Monoclinic In2Al4N3P3 from first principles

In2Al4N3P3 was modelled from Ga2Al4N3As3 (Cm; itself made from AlN by substitution) by replacing Ga by In, then replacing As by P.

How was it computed?
The geometry is from r2SCAN (VASP, 520 eV cutoff) under symmetry constraints. Single-point runs followed with the hybrid HSE06 (VASP). Values from PBEsol (VASP) and the machine-learned potential MACE-MPA-0 follow a separate relaxation.

Computing times, on virtual CPUs of a shared AMD EPYC server
Method | k-points | One run
r2SCAN (VASP) | 9×9×4 | 3.4 min on 8 CPUs
PBEsol (VASP) | 9×9×4 | 3.2 min on 4 CPUs
HSE06 (VASP) | 5×5×2 | 22 min on 16 CPUs
MACE-MPA-0 | n/a | under 1 s on 1 CPU
One run is the wall time to compute the 12-atom cell from scratch, at fixed geometry with those k-points, plus any analysis of its bands, orbitals and charges, which differs between methods.

The formation energy's elemental references include orthorhombic P. The density of states is a broadened average over interpolated bands, and can be 20% or more from the value at the Fermi level itself.

Where are the atoms?
The crystal is monoclinic, Cm (No. 8), with a = 13.419 Å, b = 3.574 Å, c = 8.560 Å, β = 105.7°. Its sites are N 2a (0.9524, 0, 0.761), 2a (0.6333, 0, 0.702), 2a (0.5917, 0, 0.029); Al 2a (0.3864, 0, 0.273), 2a (0.0603, 0, 0.648), 2a (0.4645, 0, 0.867), 2a (0.6988, 0, 0.926); In 2a (0.7803, 0, 0.613), 2a (0.1033, 0, 0.180); P 2a (0.2631, 0, 0.411), 2a (0.9895, 0, 0.363), 2a (0.3165, 0, 0.987).

What is known of its stability?
At 0 K, MACE-MPA-0 finds no imaginary vibration in a supercell of 48 atoms.

What does the calculation predict?
Property | Method and value
Band gap (eV) | r2SCAN gives 0.19, HSE06 gives 0.60, PBEsol gives 0.00
Formation energy (eV/atom) | r2SCAN gives −0.683, PBEsol gives −0.549, MACE-MPA-0 gives −0.577
Volume per atom (Å³) | r2SCAN gives 16.47, PBEsol gives 16.41, MACE-MPA-0 gives 16.59
Bulk modulus (GPa) | MACE-MPA-0 gives 102
Density of states within 0.4 eV of E_F (states/eV per atom) | PBEsol gives 0.04